Computed properties of PdPtGe (Pm)

The starting structure is that of Pd2Ge (P-62m), with half of the Pd replaced by Pt in one ordered arrangement.

Method
We optimised the atoms and lattice with plane-wave PBEsol, keeping the symmetry. For comparison we relaxed it with the machine-learned potential PET-OMat-S.

Computing times, on virtual CPUs of a shared Intel Xeon (Granite Rapids) server
Method | k-points | One run
PBEsol | 6×9×6 | 5 min on 2 CPUs
r2SCAN | 6×9×6 | 2.8 min on 2 CPUs
PET-OMat-S | n/a | under 1 s on 1 CPU
One run is the wall time to compute the 9-atom cell from scratch, at fixed geometry with those k-points, plus any analysis of its bands, orbitals and charges, which differs between methods.

The density of states is a broadened average over interpolated bands, and can be 20% or more from the value at the Fermi level itself.

Properties
Formation energy (eV/atom): PBEsol gives −0.502, PET-OMat-S gives −0.468
Volume per atom (Å³): PBEsol gives 15.00, PET-OMat-S gives 15.71
Bulk modulus (GPa): PET-OMat-S gives 165
Density of states within 0.4 eV of E_F (states/eV per atom): PBEsol gives 0.22

It has no band gap in PBEsol.

Stability
At 0 K, PET-OMat-S finds no imaginary vibration in a supercell of 72 atoms.

Structure
data_PdPtGe
_symmetry_space_group_name_H-M 'Pm'
_symmetry_Int_Tables_number 6
_cell_length_a 6.598
_cell_length_b 3.547
_cell_length_c 6.632
_cell_angle_alpha 90
_cell_angle_beta 119.59
_cell_angle_gamma 90
loop_
_atom_site_label
_atom_site_fract_x
_atom_site_fract_y
_atom_site_fract_z
Ge1 0.6612 0 0.3318
Ge2 0.3339 0 0.666
Ge3 0.9973 0.5 0.0002
Pd1 0.0101 0.5 0.6151
Pd2 0.6063 0.5 0.0027
Pd3 0.2656 0 0.9968
Pt1 0.3942 0.5 0.384
Pt2 0.9992 0 0.2722
Pt3 0.7321 0 0.7312